Relaxed structures: GeSi11

Biaxial strain was applied to GeSi11 in the (001) plane. Positive strain is tensile. The atoms and the rest of the lattice relaxed, so that the only stress is the imposed one.

GeSi11 (P-4m2), +1.2% biaxial strain in the (001) plane, relaxed in PBE (VASP):
{"group": "P-4m2", "cell": {"a": 3.929, "c": 16.308}, "sites": [["Ge", "1a", 0, 0, 0], ["Si", "1c", 0.5, 0.5, 0.5], ["Si", "2e", 0, 0, 0.3345], ["Si", "2f", 0.5, 0.5, 0.1688], ["Si", "2g", 0, 0.5, 0.2517], ["Si", "2g", 0, 0.5, 0.5828], ["Si", "2g", 0, 0.5, 0.9136]]}

GeSi11 (P-4m2), +2.4% biaxial strain in the (001) plane, relaxed in PBE (VASP):
{"group": "P-4m2", "cell": {"a": 3.976, "c": 16.161}, "sites": [["Ge", "1a", 0, 0, 0], ["Si", "1c", 0.5, 0.5, 0.5], ["Si", "2e", 0, 0, 0.3345], ["Si", "2f", 0.5, 0.5, 0.1689], ["Si", "2g", 0, 0.5, 0.2517], ["Si", "2g", 0, 0.5, 0.5828], ["Si", "2g", 0, 0.5, 0.9135]]}

GeSi11 (P-4m2), +3.6% biaxial strain in the (001) plane, relaxed in PBE (VASP):
{"group": "P-4m2", "cell": {"a": 4.023, "c": 16.005}, "sites": [["Ge", "1a", 0, 0, 0], ["Si", "1c", 0.5, 0.5, 0.5], ["Si", "2e", 0, 0, 0.3345], ["Si", "2f", 0.5, 0.5, 0.1689], ["Si", "2g", 0, 0.5, 0.2518], ["Si", "2g", 0, 0.5, 0.5827], ["Si", "2g", 0, 0.5, 0.9134]]}

GeSi11 (P-4m2), +3.6% biaxial strain in the (001) plane, other dimensions held, relaxed in PBE (VASP):
{"group": "P-4m2", "cell": {"a": 4.023, "c": 16.454}, "sites": [["Ge", "1a", 0, 0, 0], ["Si", "1c", 0.5, 0.5, 0.5], ["Si", "2e", 0, 0, 0.3345], ["Si", "2f", 0.5, 0.5, 0.1689], ["Si", "2g", 0, 0.5, 0.2518], ["Si", "2g", 0, 0.5, 0.5827], ["Si", "2g", 0, 0.5, 0.9134]]}
